Ti2NiSi3 (C222)

This crystal was built from Ti2GeSi3 (C222; itself made from TiSi2 by substitution) by replacing Ge by Ni.

The geometry is from PBE (VASP, 500 eV cutoff) under symmetry constraints. Values from the machine-learned potential PET-OMat-S follow a separate relaxation.

Computing times, on virtual CPUs of a shared server
Method | k-points | One run
PBE (VASP) | 8×8×4 | 2.8 min on 4 CPUs
PET-OMat-S | n/a | under 1 s on 1 CPU
One run is the wall time to compute the 12-atom cell from scratch, at fixed geometry with those k-points, plus any analysis of its bands, orbitals and charges, which differs between methods.

A machine-learned potential finds that this structure, once disturbed, distorts and gains at least 26 meV per atom. The density of states is a broadened average over interpolated bands, and can be 20% or more from the value at the Fermi level itself. The properties listed below are for a state with no moment on Ni.

Property | Method and value
Formation energy (eV/atom) | PBE gives −0.415, PET-OMat-S gives −0.444
Volume per atom (Å³) | PBE gives 13.92, PET-OMat-S gives 13.84
Density of states within 0.4 eV of E_F (states/eV per atom) | PBE gives 0.78

It has no band gap in PBE, and the states at the Fermi level are mainly Ti d and Ni d.

At 0 K, PET-OMat-S finds it unstable, with imaginary vibration at the zone centre (down to 50i cm⁻¹).

data_Ti2NiSi3
_symmetry_space_group_name_H-M 'C222'
_symmetry_Int_Tables_number 21
_cell_length_a 4.744
_cell_length_b 8.138
_cell_length_c 8.653
_cell_angle_alpha 90
_cell_angle_beta 90
_cell_angle_gamma 90
loop_
_atom_site_label
_atom_site_fract_x
_atom_site_fract_y
_atom_site_fract_z
Si1 0 0.3393 0.5
Si2 0.2365 0.0871 0.245
Ti1 0 0 0.5
Ti2 0.25 0.25 0.7493
Ti3 0 0.5 0
Ni1 0 0.1566 0